Monoclinic In6S4Se2Te3 from first principles

This crystal was built from Sb6S4Se2Te3 (Cm; itself made from Sb2Te3 by substitution) by replacing Sb by In.

How was it computed?
rev-vdW-DF2: plane-wave DFT (VASP), gave the structure
HSE06+D3(BJ): hybrid DFT (VASP), at the rev-vdW-DF2 geometry
r2SCAN+D3(BJ): meta-GGA DFT (VASP), at the rev-vdW-DF2 geometry

Computing times, on virtual CPUs of a shared Intel Xeon server
Method | k-points | One run
rev-vdW-DF2 (VASP) | 8×4×8 | 4.2 min on 8 CPUs
r2SCAN+D3(BJ) (VASP) | 8×4×8 | 5 min on 12 CPUs
HSE06+D3(BJ) (VASP) | 4×2×4 | 43 min on 16 CPUs
One run is the wall time to compute the 15-atom cell from scratch, at fixed geometry with those k-points, plus any analysis of its bands, orbitals and charges, which differs between methods.

A machine-learned potential finds that this structure, once disturbed, distorts and gains at least 6 meV per atom. Spin-orbit coupling is left out of the properties listed below, though the crystal holds Te. The formation energy's elemental references include the S8 molecule.

Where are the atoms?
The crystal is monoclinic (Cm). Its primitive cell in POSCAR format:
In6S4Se2Te3
1.0
0 4.0112 0
-2.6171 0 9.6495
10.6372 -2.0056 -0.2778
S Se In Te
4 2 6 3
Direct
0.979 0.0004 0.9581
0.0729 0.6798 0.1458
0.4143 0.6806 0.8286
0.6435 0.9961 0.2869
0.3149 0.9997 0.6298
0.5991 0.3224 0.1981
0.8118 0.194 0.6237
0.8733 0.7975 0.7466
0.1376 0.1832 0.2752
0.1956 0.8079 0.3912
0.4739 0.1819 0.9478
0.5361 0.7995 0.0723
0.7368 0.6453 0.4737
0.9427 0.3596 0.8854
0.2684 0.3522 0.5368

What does the calculation predict?
Band gap (eV): rev-vdW-DF2 gives 0.00, HSE06+D3(BJ) gives 0.46, r2SCAN+D3(BJ) gives 0.14
Formation energy (eV/atom): rev-vdW-DF2 gives −0.444
Volume per atom (Å³): rev-vdW-DF2 gives 27.25

It has no band gap in rev-vdW-DF2.